Relaxed structures from a DFT study of interstitial Au in Si2ON2 (Cmc21)

They can include metastable forms and reference structures, such as a clean host or a free molecule. Learned potentials proposed many of the starting structures, and made any amorphous part.

A periodic cell (AuN32O16Si32, charge -5), relaxed in HSE06:
81
Lattice="8.8846 -5.5009 0 -8.8846 -5.5009 0 0 -5.5009 -9.712" pbc="T T T"
Si -2.881 -7.424 -9.689
Si 2.856 -7.423 -9.691
O -0.013 -9.816 -9.613
O -4.424 -12.655 -9.503
O 4.398 -12.654 -9.51
N -2.491 -14.5 -9.001
N 2.467 -14.501 -9.005
N -6.954 -11.704 -8.968
N -1.894 -11.733 -8.982
N 1.874 -11.731 -8.992
N 6.926 -11.706 -8.964
N -2.522 -8.978 -8.97
N 2.495 -8.977 -8.974
Au -0.013 -14.173 -7.558
Si -1.186 -11.863 -7.289
Si 1.171 -11.866 -7.308
Si -2.868 -9.139 -7.285
Si 2.839 -9.14 -7.287
Si -6.086 -9.05 -7.32
Si 6.059 -9.049 -7.316
Si -1.6 -6.346 -7.324
Si 1.572 -6.346 -7.328
O -4.478 -9.322 -7.076
O 4.45 -9.325 -7.079
O -0.014 -6.599 -7.004
N 1.884 -10.351 -6.579
N -1.915 -10.349 -6.576
N -2.439 -13.035 -6.531
N 2.414 -13.033 -6.536
N -6.832 -10.396 -6.498
N 6.805 -10.395 -6.494
N -2.464 -7.623 -6.541
N 2.436 -7.623 -6.544
O -0.027 -11.54 -5.479
Si -1.358 -10.351 -4.926
Si 1.324 -10.351 -4.931
Si 2.825 -7.552 -4.874
Si -2.854 -7.55 -4.871
Si -6.044 -7.438 -4.886
Si 6.016 -7.439 -4.881
Si -1.614 -4.739 -4.861
Si 1.587 -4.739 -4.864
O -4.441 -7.228 -4.672
O 4.411 -7.233 -4.673
O -0.013 -4.504 -4.627
O -0.015 -9.529 -4.371
N 2.451 -9.046 -4.152
N -6.435 -8.96 -4.099
N -2.481 -9.044 -4.147
N 6.409 -8.961 -4.094
N -2.009 -6.238 -4.101
N 1.981 -6.239 -4.105
N -2.104 -11.686 -4.026
N 2.065 -11.689 -4.033
Si -2.819 -9.167 -2.472
Si 2.791 -9.168 -2.477
Si -7.306 -6.356 -2.414
Si -1.609 -6.375 -2.438
Si 1.582 -6.375 -2.442
Si 7.275 -6.355 -2.41
Si -2.907 -3.608 -2.433
Si 2.88 -3.606 -2.437
O -0.015 -12.222 -2.275
O -0.014 -6.552 -2.265
O -4.43 -9.424 -2.244
O 4.402 -9.426 -2.247
N 1.926 -10.386 -1.651
N -6.405 -7.626 -1.656
N -2.503 -7.629 -1.702
N 2.476 -7.629 -1.708
N 6.379 -7.628 -1.653
N -2.02 -4.873 -1.678
N 1.992 -4.872 -1.685
N -1.954 -10.386 -1.645
O -0.013 -8.905 -0.666
Si 1.153 -10.035 -0.053
Si -1.179 -10.034 -0.049
Si -2.826 -7.479 -0.002
Si 2.803 -7.481 -0.009
Si -1.592 -4.724 -0.007
Si 1.567 -4.721 -0.013

A periodic cell (AuN32O16Si32, charge +3), relaxed in HSE06:
81
Lattice="8.8846 -5.5009 0 -8.8846 -5.5009 0 0 -5.5009 -9.712" pbc="T T T"
Si -1.556 -10.168 -9.701
Si -7.33 -10.148 -9.701
O 4.46 -12.587 -9.483
O -4.437 -12.516 -9.452
O -0.018 -15.288 -9.431
Au 4.398 -10.278 -9.377
O 0.017 -9.803 -9.426
N -1.899 -11.694 -8.952
N 6.225 -8.982 -8.966
N 2.644 -8.95 -8.957
N 2.493 -14.421 -8.938
N -6.978 -11.673 -8.948
N 6.892 -11.652 -8.945
N 2.047 -11.621 -8.946
N -2.486 -8.939 -8.94
Si -1.527 -11.801 -7.275
Si 1.613 -11.797 -7.259
Si -6.002 -9.059 -7.264
Si -2.87 -9.074 -7.266
Si -1.588 -6.313 -7.261
Si 1.543 -6.283 -7.268
Si 2.87 -9.018 -7.185
Si 6.022 -9.036 -7.194
O 0.046 -12.12 -7.071
O -4.438 -9.393 -7.028
O -0.022 -6.619 -7.043
O 4.445 -9.288 -6.887
N -2.437 -13.039 -6.509
N 2.536 -13.034 -6.523
N -6.951 -10.282 -6.519
N -1.926 -10.303 -6.52
N 1.957 -10.285 -6.512
N 6.931 -10.303 -6.514
N -2.511 -7.552 -6.523
N 2.46 -7.517 -6.506
Si -1.555 -10.154 -4.85
Si 1.577 -10.139 -4.835
Si -5.999 -7.389 -4.847
Si -2.869 -7.403 -4.849
Si 2.877 -7.378 -4.838
Si 6.024 -7.393 -4.842
Si -1.566 -4.654 -4.839
Si 1.566 -4.639 -4.849
O 0.009 -9.849 -4.589
O -4.433 -7.105 -4.572
O 4.452 -7.082 -4.626
O -0.002 -4.349 -4.589
N -1.949 -11.655 -4.085
N 1.976 -11.644 -4.085
N -6.414 -8.888 -4.096
N -2.466 -8.906 -4.096
N 2.491 -8.891 -4.088
N 6.4 -8.909 -4.09
N -1.956 -6.16 -4.085
N 1.97 -6.135 -4.081
Si -2.857 -9.058 -2.439
Si 2.875 -9.065 -2.419
Si -7.309 -6.301 -2.417
Si -1.562 -6.316 -2.415
Si 1.575 -6.308 -2.423
Si 7.324 -6.321 -2.424
Si -2.867 -3.576 -2.418
Si 2.864 -3.541 -2.441
O 0.008 -12.121 -2.176
O -4.441 -9.387 -2.21
O 4.445 -9.375 -2.179
O 0.009 -6.622 -2.173
N -1.969 -10.314 -1.657
N 1.946 -10.297 -1.654
N -2.486 -7.565 -1.658
N 2.492 -7.551 -1.665
N 6.416 -7.569 -1.666
N -6.383 -7.547 -1.657
N -1.943 -4.812 -1.655
N 1.968 -4.793 -1.659
Si 2.86 -7.452 -0.009
Si -2.882 -7.358 -0.009
Si 7.335 -4.667 -0.008
Si 1.55 -4.646 -0.012
Si -2.825 -1.959 -0.005
Si 2.889 -1.832 -0.009

A periodic cell (AuN32O16Si32, charge +3), relaxed in DD-RSH-CAM:
81
Lattice="8.8846 -5.5009 0 -8.8846 -5.5009 0 0 -5.5009 -9.712" pbc="T T T"
O 0.062 -15.291 -9.504
O 4.37 -12.577 -9.47
O -0.01 -9.819 -9.506
O -4.475 -12.707 -9.437
Au -0.368 -13.212 -9.163
N -2.177 -14.25 -8.971
N 1.644 -11.874 -8.992
N -6.935 -11.741 -8.95
N 2.477 -9.025 -8.961
N 2.499 -14.481 -8.941
N -1.824 -11.705 -8.946
N 6.885 -11.624 -8.945
N -2.518 -8.896 -8.944
O 4.533 -9.313 -7.282
Si -6.021 -9.107 -7.259
Si 2.916 -9.096 -7.305
Si -2.9 -8.994 -7.263
Si 1.578 -6.362 -7.268
Si -1.565 -6.283 -7.264
Si 1.561 -11.843 -7.2
Si 6.091 -9.004 -7.226
Si -1.594 -11.722 -7.134
O -4.449 -9.325 -7.06
O -0.006 -6.603 -7.105
O -0.027 -11.998 -6.906
N 2.433 -13.118 -6.511
N -2.483 -13.007 -6.492
N -6.908 -10.366 -6.517
N 2.074 -10.367 -6.524
N 6.977 -10.257 -6.523
N -2.007 -10.236 -6.497
N 2.487 -7.621 -6.531
N -2.499 -7.503 -6.522
Si 1.595 -10.204 -4.859
Si 2.86 -7.456 -4.857
Si -2.888 -7.374 -4.853
Si -1.561 -10.112 -4.831
Si -6.024 -7.461 -4.84
Si 5.993 -7.379 -4.812
Si 1.58 -4.707 -4.849
Si -1.548 -4.625 -4.837
O 0.022 -9.895 -4.698
O -4.461 -7.149 -4.645
O 4.424 -7.148 -4.635
O 0.019 -4.391 -4.616
N 1.948 -11.712 -4.096
N -1.989 -11.616 -4.088
N -6.394 -8.967 -4.089
N 2.484 -8.959 -4.102
N -2.444 -8.858 -4.082
N 6.432 -8.874 -4.081
N 1.941 -6.219 -4.099
N -1.994 -6.115 -4.099
Si -2.887 -9.039 -2.451
Si -1.592 -6.268 -2.457
Si 2.868 -9.108 -2.449
Si -7.323 -6.364 -2.438
Si 1.554 -6.363 -2.445
Si 7.304 -6.306 -2.44
Si 2.87 -3.616 -2.43
Si -2.89 -3.529 -2.432
O -0.018 -12.075 -2.181
O -4.435 -9.348 -2.182
O 4.439 -9.325 -2.198
O -0.034 -6.591 -2.172
N 2.008 -10.38 -1.669
N -1.959 -10.281 -1.678
N -6.444 -7.629 -1.662
N 2.409 -7.637 -1.661
N -2.518 -7.515 -1.688
N 6.382 -7.531 -1.654
N 1.986 -4.888 -1.657
N -1.996 -4.791 -1.653
Si -2.958 -7.347 -0.079
Si 7.354 -4.736 -0.063
Si 2.839 -7.5 -0.024
Si -7.195 -4.751 -0.015
Si 1.524 -4.706 -0.033
Si -1.556 -4.546 -0.039
Si 2.813 -2.007 -0.009
Si -2.936 -1.885 -0.006

A periodic cell (AuN32O16Si32, charge +2, net moment 1 μB), relaxed in DD-RSH-CAM:
81
Lattice="8.8846 -5.5009 0 -8.8846 -5.5009 0 0 -5.5009 -9.712" pbc="T T T"
O 0.008 -15.426 -9.538
O -4.417 -12.651 -9.482
O 4.416 -12.643 -9.485
O 0.002 -9.847 -9.516
Au -0.025 -13.056 -9.343
N -1.813 -11.735 -8.971
N 1.805 -11.749 -8.975
N 2.503 -8.955 -8.954
N -2.5 -8.946 -8.954
N -2.354 -14.395 -8.949
N 2.382 -14.409 -8.948
N -6.888 -11.699 -8.946
N 6.892 -11.69 -8.945
Si -6.048 -9.072 -7.272
Si -2.898 -9.051 -7.282
Si 2.905 -9.058 -7.283
Si 6.059 -9.065 -7.272
Si -1.57 -6.327 -7.278
Si 1.577 -6.331 -7.279
Si -1.579 -11.789 -7.199
Si 1.582 -11.797 -7.205
O -4.474 -9.33 -7.126
O 4.485 -9.33 -7.14
O 0.003 -6.609 -7.102
O 0 -12.014 -6.953
N -2.457 -13.067 -6.516
N 2.459 -13.074 -6.518
N -6.929 -10.327 -6.525
N -2.022 -10.307 -6.513
N 2.031 -10.316 -6.515
N 6.938 -10.32 -6.526
N -2.479 -7.569 -6.525
N 2.484 -7.576 -6.526
Si -1.574 -10.168 -4.85
Si 1.582 -10.173 -4.852
Si -2.871 -7.425 -4.859
Si 2.875 -7.431 -4.86
Si -1.566 -4.674 -4.856
Si 1.574 -4.678 -4.855
Si -6.011 -7.433 -4.846
Si 6.015 -7.427 -4.844
O 0.005 -9.906 -4.688
O -4.442 -7.164 -4.65
O 4.446 -7.165 -4.649
O 0.004 -4.417 -4.629
N -1.972 -11.67 -4.098
N 1.976 -11.676 -4.1
N -6.415 -8.928 -4.094
N -2.457 -8.915 -4.092
N 2.465 -8.92 -4.092
N 6.424 -8.922 -4.094
N -1.983 -6.167 -4.1
N 1.986 -6.174 -4.101
Si -1.58 -6.309 -2.454
Si 1.583 -6.315 -2.454
Si -2.864 -9.08 -2.444
Si 2.868 -9.084 -2.443
Si -7.309 -6.34 -2.443
Si 7.315 -6.336 -2.442
Si -2.876 -3.567 -2.44
Si 2.88 -3.573 -2.439
O 0.002 -12.091 -2.213
O -4.433 -9.328 -2.206
O 4.439 -9.325 -2.207
O 0 -6.582 -2.211
N -1.986 -10.342 -1.675
N 1.996 -10.349 -1.674
N -6.413 -7.588 -1.663
N -2.438 -7.583 -1.667
N 2.437 -7.59 -1.667
N 6.416 -7.582 -1.662
N -1.99 -4.831 -1.663
N 1.994 -4.838 -1.663
Si 2.877 -7.457 -0.032
Si -2.878 -7.449 -0.033
Si -7.279 -4.742 -0.027
Si 7.296 -4.74 -0.03
Si -1.558 -4.624 -0.032
Si 1.561 -4.635 -0.031
Si -2.885 -1.937 -0.01
Si 2.884 -1.947 -0.01

A periodic cell (AuN32O16Si32, charge +1), relaxed in DD-RSH-CAM:
81
Lattice="8.8846 -5.5009 0 -8.8846 -5.5009 0 0 -5.5009 -9.712" pbc="T T T"
Au 0.002 -13.04 -9.595
O 0.002 -15.403 -9.52
O -4.445 -12.647 -9.498
O 4.451 -12.647 -9.498
O 0.003 -9.893 -9.505
N -1.927 -11.703 -8.952
N 1.932 -11.703 -8.952
N -2.469 -14.437 -8.949
N 2.474 -14.436 -8.95
N -6.912 -11.69 -8.946
N 6.917 -11.69 -8.945
N -2.476 -8.937 -8.945
N 2.481 -8.937 -8.946
Si -6.018 -9.074 -7.275
Si -2.874 -9.062 -7.278
Si 2.878 -9.061 -7.278
Si 6.023 -9.074 -7.275
Si -1.571 -6.323 -7.278
Si 1.576 -6.323 -7.278
Si -1.581 -11.808 -7.244
Si 1.586 -11.808 -7.244
O -4.446 -9.33 -7.079
O 4.45 -9.33 -7.078
O 0.003 -6.59 -7.077
O 0.002 -12.04 -7.016
N -2.457 -13.079 -6.517
N 2.462 -13.079 -6.517
N -6.91 -10.326 -6.523
N -1.998 -10.321 -6.513
N 2.002 -10.321 -6.513
N 6.915 -10.327 -6.523
N -2.464 -7.574 -6.518
N 2.469 -7.574 -6.518
Si -1.574 -10.176 -4.852
Si 1.579 -10.176 -4.852
Si -6.018 -7.432 -4.851
Si -2.872 -7.432 -4.858
Si 2.877 -7.432 -4.858
Si 6.024 -7.433 -4.851
Si -1.573 -4.679 -4.86
Si 1.578 -4.678 -4.859
O 0.002 -9.912 -4.663
O -4.445 -7.175 -4.652
O 4.45 -7.175 -4.652
O 0.003 -4.435 -4.648
N -1.976 -11.673 -4.093
N 1.981 -11.673 -4.093
N -6.428 -8.922 -4.089
N -2.457 -8.92 -4.087
N 2.462 -8.92 -4.087
N 6.434 -8.922 -4.089
N -1.998 -6.166 -4.098
N 2.003 -6.166 -4.097
Si -2.869 -9.076 -2.434
Si 2.874 -9.076 -2.434
Si -7.308 -6.326 -2.435
Si -1.589 -6.312 -2.449
Si 1.595 -6.311 -2.45
Si 7.313 -6.326 -2.435
Si -2.863 -3.567 -2.433
Si 2.867 -3.567 -2.433
O 0.003 -6.588 -2.268
O 0.002 -12.077 -2.218
O -4.443 -9.329 -2.218
O 4.447 -9.33 -2.219
N -1.986 -10.336 -1.664
N 1.99 -10.335 -1.664
N -6.426 -7.582 -1.659
N -2.457 -7.578 -1.663
N 2.462 -7.578 -1.663
N 6.43 -7.582 -1.659
N -1.978 -4.83 -1.66
N 1.983 -4.83 -1.661
Si -2.89 -7.445 -0.008
Si 2.895 -7.444 -0.008
Si -7.281 -4.709 -0.007
Si -1.572 -4.662 -0.007
Si 1.577 -4.662 -0.008
Si 7.285 -4.709 -0.008
Si -2.859 -1.938 -0.002
Si 2.864 -1.938 -0.002

A periodic cell (AuN32O16Si32, net moment 1 μB), relaxed in DD-RSH-CAM:
81
Lattice="8.8846 -5.5009 0 -8.8846 -5.5009 0 0 -5.5009 -9.712" pbc="T T T"
Si -7.288 -10.213 -9.702
Si -1.577 -10.175 -9.701
Si 1.582 -10.175 -9.7
Si 7.294 -10.213 -9.703
Si -2.872 -7.441 -9.71
Si 2.878 -7.442 -9.71
O -4.434 -12.697 -9.517
O 4.439 -12.697 -9.517
O 0.003 -9.92 -9.473
O 0.003 -15.648 -9.442
N -2.472 -14.441 -8.946
N 2.477 -14.441 -8.946
N -6.848 -11.683 -8.929
N 6.853 -11.682 -8.929
N -2.046 -11.641 -8.908
N 2.051 -11.642 -8.908
N -2.457 -8.922 -8.935
N 2.463 -8.922 -8.935
Si -1.586 -11.797 -7.258
Si 1.59 -11.797 -7.259
Si -6.024 -9.068 -7.278
Si -2.872 -9.061 -7.275
Si 2.876 -9.061 -7.274
Si 6.028 -9.068 -7.279
Si -1.577 -6.322 -7.284
Si 1.582 -6.322 -7.284
O 0.002 -12.001 -7.05
O -4.448 -9.314 -7.07
O 4.452 -9.314 -7.07
O 0.002 -6.595 -7.102
N -2.432 -13.083 -6.509
N 2.436 -13.083 -6.509
N -6.907 -10.326 -6.521
N -2.002 -10.316 -6.496
N 2.006 -10.317 -6.496
N 6.911 -10.326 -6.521
N -2.461 -7.574 -6.508
N 2.465 -7.574 -6.509
Si -6.042 -7.431 -4.851
Si -2.889 -7.429 -4.856
Si 2.894 -7.429 -4.857
Si -1.578 -4.683 -4.861
Si 1.583 -4.683 -4.86
Si -1.575 -10.168 -4.844
Si 1.58 -10.167 -4.843
Si 6.047 -7.431 -4.85
O 0.003 -9.9 -4.653
O -4.466 -7.191 -4.663
O 4.471 -7.191 -4.663
O 0.003 -4.465 -4.66
N -1.972 -11.664 -4.08
N 1.978 -11.665 -4.081
N -6.453 -8.913 -4.079
N -2.462 -8.914 -4.082
N 2.469 -8.914 -4.081
N 6.458 -8.913 -4.079
N -2.051 -6.147 -4.098
N 2.057 -6.148 -4.098
O 0.002 -6.555 -2.466
Si -1.591 -6.31 -2.46
Si 1.595 -6.31 -2.46
Si -2.878 -9.064 -2.428
Si 2.883 -9.065 -2.426
Si -7.307 -6.313 -2.421
Si 7.312 -6.313 -2.42
Si -2.848 -3.568 -2.424
Si 2.852 -3.569 -2.424
O 0.002 -12.074 -2.217
O -4.454 -9.342 -2.229
O 4.459 -9.341 -2.228
N -1.985 -10.32 -1.655
N 1.99 -10.321 -1.655
N -6.428 -7.577 -1.657
N -2.495 -7.555 -1.681
N 2.499 -7.554 -1.682
N 6.433 -7.577 -1.656
N -1.959 -4.827 -1.654
N 1.964 -4.828 -1.654
Au 0.002 -7.614 -0.059
Si -2.862 -7.436 -0.002
Si 2.867 -7.436 -0.003

A periodic cell (AuN32O16Si32, charge -1), relaxed in DD-RSH-CAM:
81
Lattice="8.8846 -5.5009 0 -8.8846 -5.5009 0 0 -5.5009 -9.712" pbc="T T T"
Si -1.594 -10.192 -9.704
Si 1.585 -10.191 -9.703
O -0.004 -15.6 -9.637
O -4.447 -12.705 -9.553
O 4.438 -12.705 -9.553
O -0.004 -9.963 -9.514
N -2.476 -14.451 -8.983
N 2.467 -14.45 -8.982
N -6.871 -11.685 -8.944
N 6.862 -11.685 -8.943
N -2.064 -11.627 -8.922
N 2.056 -11.628 -8.924
N -2.446 -8.913 -8.948
N 2.439 -8.913 -8.947
Au -0.004 -13.564 -8.286
Si -1.449 -11.887 -7.255
Si 1.439 -11.887 -7.257
Si -6.041 -9.057 -7.292
Si -2.882 -9.092 -7.29
Si 2.872 -9.093 -7.288
Si 6.032 -9.057 -7.293
Si -1.593 -6.331 -7.288
Si 1.583 -6.33 -7.289
O -4.467 -9.316 -7.131
O 4.458 -9.315 -7.129
O -0.005 -6.579 -7.124
N -2.491 -13.076 -6.508
N 2.482 -13.076 -6.509
O -0.004 -11.609 -6.478
N -6.899 -10.338 -6.523
N -2.051 -10.345 -6.523
N 2.042 -10.347 -6.523
N 6.889 -10.338 -6.524
N -2.47 -7.587 -6.519
N 2.459 -7.586 -6.52
Si -1.556 -10.184 -4.898
Si 1.547 -10.183 -4.897
Si -6.019 -7.424 -4.865
Si -2.87 -7.441 -4.857
Si 2.862 -7.443 -4.859
Si 6.01 -7.423 -4.864
Si -1.584 -4.682 -4.867
Si 1.575 -4.681 -4.865
O -0.004 -4.43 -4.665
O -0.005 -9.812 -4.585
O -4.443 -7.172 -4.626
O 4.434 -7.172 -4.626
N -1.98 -11.672 -4.103
N 1.971 -11.672 -4.105
N -6.436 -8.922 -4.094
N -2.466 -8.931 -4.101
N 2.458 -8.931 -4.1
N 6.427 -8.922 -4.095
N -1.989 -6.172 -4.096
N 1.981 -6.173 -4.098
Si -7.311 -6.32 -2.456
Si 7.302 -6.32 -2.454
Si -2.877 -9.063 -2.45
Si 2.867 -9.064 -2.449
Si -1.582 -6.317 -2.436
Si 1.572 -6.316 -2.437
Si -2.859 -3.568 -2.438
Si 2.85 -3.568 -2.437
O -0.005 -12.059 -2.243
O -4.456 -9.31 -2.238
O 4.446 -9.31 -2.238
O -0.005 -6.571 -2.243
N -2.028 -10.344 -1.685
N 2.018 -10.345 -1.685
N -6.45 -7.583 -1.671
N -2.452 -7.58 -1.667
N 2.442 -7.579 -1.668
N 6.441 -7.584 -1.67
N -1.988 -4.828 -1.666
N 1.978 -4.828 -1.665
Si -2.863 -7.417 -0.002
Si 2.854 -7.418 -0.004
Si -7.275 -4.729 -0.037
Si 7.266 -4.73 -0.038
Si -2.871 -1.948 -0.012
Si 2.862 -1.949 -0.013

A periodic cell (AuN32O16Si32, charge -2, net moment 1 μB), relaxed in DD-RSH-CAM:
81
Lattice="8.8846 -5.5009 0 -8.8846 -5.5009 0 0 -5.5009 -9.712" pbc="T T T"
O -0.014 -15.616 -9.7
Si -2.87 -12.929 -9.704
Si 2.842 -12.93 -9.704
Si -1.593 -10.235 -9.701
Si 1.566 -10.236 -9.702
O -4.464 -12.719 -9.553
O 4.437 -12.72 -9.553
O -0.013 -9.919 -9.615
N -2.514 -14.48 -8.982
N 2.487 -14.48 -8.983
N -6.895 -11.71 -8.944
N -2.042 -11.672 -8.928
N 2.015 -11.672 -8.928
N 6.867 -11.71 -8.945
N -2.454 -8.948 -8.946
N 2.428 -8.948 -8.947
Au -0.014 -13.673 -8.188
Si -2.858 -9.123 -7.282
Si 2.83 -9.123 -7.282
Si -6.034 -9.047 -7.284
Si 6.006 -9.047 -7.283
Si -1.606 -6.336 -7.285
Si 1.577 -6.336 -7.284
Si -1.263 -11.882 -7.209
Si 1.236 -11.882 -7.209
O -4.451 -9.333 -7.099
O 4.423 -9.331 -7.098
O -0.014 -6.56 -7.106
N -2.481 -13.065 -6.527
N 2.453 -13.066 -6.527
N -6.877 -10.355 -6.519
N 6.849 -10.354 -6.518
N -1.95 -10.335 -6.525
N 1.923 -10.336 -6.525
N -2.468 -7.602 -6.523
N 2.44 -7.602 -6.522
O -0.014 -11.907 -6.01
Si -1.54 -10.217 -4.878
Si 1.512 -10.217 -4.878
Si -2.882 -7.469 -4.865
Si 2.855 -7.469 -4.865
Si -6.042 -7.436 -4.886
Si 6.014 -7.435 -4.886
Si -1.599 -4.702 -4.869
Si 1.571 -4.703 -4.869
O -0.014 -4.478 -4.681
O -4.456 -7.206 -4.647
O 4.429 -7.206 -4.646
O -0.014 -9.804 -4.497
N -2.035 -11.675 -4.08
N 2.007 -11.676 -4.08
N -2.481 -8.955 -4.105
N 2.453 -8.956 -4.105
N -6.459 -8.934 -4.097
N 6.432 -8.933 -4.096
N -2.009 -6.195 -4.097
N 1.981 -6.196 -4.097
Si -2.893 -9.085 -2.453
Si 2.865 -9.086 -2.454
Si -7.314 -6.338 -2.45
Si 7.286 -6.337 -2.45
Si -1.597 -6.341 -2.435
Si 1.569 -6.341 -2.435
Si -2.859 -3.587 -2.44
Si 2.831 -3.587 -2.441
O -0.014 -12.067 -2.255
O -0.014 -6.594 -2.256
O -4.473 -9.324 -2.25
O 4.445 -9.324 -2.25
N -2.055 -10.368 -1.68
N 2.028 -10.368 -1.68
N -6.471 -7.609 -1.661
N -2.464 -7.607 -1.668
N 2.437 -7.608 -1.668
N 6.443 -7.609 -1.662
N -2.01 -4.856 -1.67
N 1.982 -4.857 -1.671
Si -7.277 -4.744 -0.036
Si 7.25 -4.743 -0.036
Si -2.874 -1.98 -0.005
Si 2.847 -1.98 -0.005

A periodic cell (AuN32O16Si32, charge -3), relaxed in DD-RSH-CAM:
81
Lattice="8.8846 -5.5009 0 -8.8846 -5.5009 0 0 -5.5009 -9.712" pbc="T T T"
Si -7.312 -10.228 -9.699
Si 7.283 -10.226 -9.699
Si -2.868 -7.498 -9.693
Si 2.838 -7.498 -9.692
O -0.014 -15.501 -9.525
O -4.462 -12.748 -9.527
O 4.432 -12.749 -9.526
N -1.976 -11.72 -8.963
N 1.946 -11.721 -8.962
N -2.464 -14.46 -8.949
N 2.435 -14.462 -8.949
N -6.908 -11.72 -8.933
N 6.878 -11.72 -8.935
N -2.423 -8.976 -8.926
N 2.394 -8.977 -8.927
O -0.015 -10.924 -7.554
Si -1.382 -11.826 -7.293
Si 1.351 -11.828 -7.292
Si -6.023 -9.083 -7.272
Si -2.863 -9.143 -7.263
Si 2.834 -9.143 -7.264
Si 5.994 -9.082 -7.272
Si -1.614 -6.332 -7.255
Si 1.583 -6.334 -7.253
O -4.445 -9.371 -7.161
O 4.417 -9.37 -7.163
O -0.015 -6.551 -7.076
N -2.632 -13.039 -6.567
N 2.605 -13.041 -6.566
N -6.848 -10.381 -6.495
N 6.818 -10.381 -6.495
N -2.453 -7.635 -6.513
N 2.423 -7.637 -6.511
N -2.128 -10.42 -6.437
N 2.1 -10.42 -6.438
Au -0.015 -13.724 -6.224
Si 1.584 -10.233 -4.85
Si -5.991 -7.454 -4.886
Si 5.962 -7.453 -4.887
Si -1.612 -10.232 -4.85
Si -2.835 -7.43 -4.847
Si 2.807 -7.431 -4.846
Si -1.358 -4.551 -4.841
Si 1.33 -4.555 -4.84
O -0.014 -10.02 -4.667
O -4.415 -7.212 -4.607
O 4.387 -7.209 -4.61
N -2.043 -11.706 -4.061
N 2.014 -11.707 -4.06
N -6.425 -8.93 -4.096
N -2.425 -8.934 -4.068
N 2.397 -8.935 -4.069
N 6.395 -8.928 -4.095
N -1.955 -6.171 -4.131
N 1.926 -6.173 -4.129
O -0.014 -4.689 -3.85
Si -1.564 -6.325 -2.473
Si 1.534 -6.327 -2.471
Si -2.892 -3.607 -2.454
Si 2.863 -3.607 -2.454
Si -2.858 -9.08 -2.424
Si 2.829 -9.08 -2.425
Si -7.31 -6.364 -2.422
Si 7.281 -6.362 -2.423
O -0.015 -12.097 -2.237
O -4.437 -9.335 -2.239
O 4.408 -9.336 -2.238
O -0.015 -6.681 -2.135
N -2.462 -7.596 -1.67
N 2.433 -7.598 -1.669
N -2.081 -4.887 -1.67
N 2.053 -4.888 -1.67
N -2.006 -10.368 -1.649
N 1.978 -10.369 -1.65
N -6.453 -7.63 -1.642
N 6.423 -7.629 -1.643
O -0.014 -4.373 -0.135
Si -2.863 -7.459 -0.001
Si 2.833 -7.46 0
Si -1.575 -4.737 -0.032
Si 1.546 -4.739 -0.032

A periodic cell (AuN32O16Si32, charge -4, net moment 1 μB), relaxed in DD-RSH-CAM:
81
Lattice="8.8846 -5.5009 0 -8.8846 -5.5009 0 0 -5.5009 -9.712" pbc="T T T"
Si -2.898 -12.927 -9.684
Si -1.587 -10.246 -9.67
Si -2.833 -7.443 -9.692
O 4.458 -12.659 -9.568
O -4.502 -12.59 -9.569
Si 7.43 -10.115 -9.57
O -0.007 -9.878 -9.626
N 2.553 -14.482 -9.027
N -6.984 -11.696 -8.977
N 1.943 -11.717 -9.027
N 2.441 -8.953 -8.977
N 6.194 -8.965 -8.981
N -1.943 -11.727 -8.928
N 6.941 -11.701 -8.928
N -2.48 -8.953 -8.945
Au -0.094 -14.197 -7.797
Si 1.166 -11.922 -7.404
Si -2.862 -9.085 -7.268
Si 2.786 -9.131 -7.291
Si -6.053 -9.036 -7.314
Si 5.961 -9.026 -7.27
Si -1.601 -6.279 -7.265
Si 1.535 -6.312 -7.301
Si -1.197 -11.841 -7.147
O -4.466 -9.266 -7.096
O 4.367 -9.314 -7.052
O -0.024 -6.572 -6.982
N 2.414 -13.044 -6.566
N 1.866 -10.362 -6.567
N -1.979 -10.305 -6.557
N 2.403 -7.6 -6.555
N -2.494 -13.052 -6.513
N -6.821 -10.376 -6.515
N -2.458 -7.579 -6.518
N 6.705 -10.377 -6.442
O -0.421 -11.761 -5.621
Si -1.364 -10.429 -4.949
Si 1.53 -10.222 -4.902
Si 2.857 -7.481 -4.904
Si -6.031 -7.44 -4.93
Si 6.028 -7.421 -4.853
Si 1.567 -4.717 -4.886
Si -2.84 -7.537 -4.842
Si -1.634 -4.721 -4.846
O -4.442 -7.267 -4.679
O 4.421 -7.234 -4.687
O -0.025 -4.527 -4.706
O 0.055 -9.736 -4.443
N 2.033 -11.684 -4.115
N -2.396 -8.995 -4.092
N 2.512 -8.979 -4.146
N -6.478 -8.934 -4.124
N 6.477 -8.917 -4.06
N -2.024 -6.208 -4.063
N 1.982 -6.213 -4.117
N -2.198 -11.632 -3.953
Si 2.93 -9.103 -2.496
Si 1.577 -6.361 -2.458
Si -7.3 -6.327 -2.482
Si 2.846 -3.584 -2.473
Si -2.845 -9.122 -2.447
Si -1.602 -6.363 -2.411
Si 7.261 -6.262 -2.375
Si -2.79 -3.563 -2.407
O -0.008 -12.018 -2.329
O -4.466 -9.301 -2.295
O 4.508 -9.271 -2.258
O -0.003 -6.597 -2.254
N 2.195 -10.421 -1.71
N -6.498 -7.628 -1.679
N 2.47 -7.624 -1.712
N 1.992 -4.864 -1.707
N -2.478 -7.608 -1.648
N 6.512 -7.612 -1.611
N -1.991 -4.867 -1.645
N -2.091 -10.354 -1.547
O 0.076 -9.971 -0.508
Si -7.278 -4.696 -0.105
Si 2.875 -7.446 -0.039
Si 1.56 -4.722 -0.038
Si 2.824 -1.948 -0.023
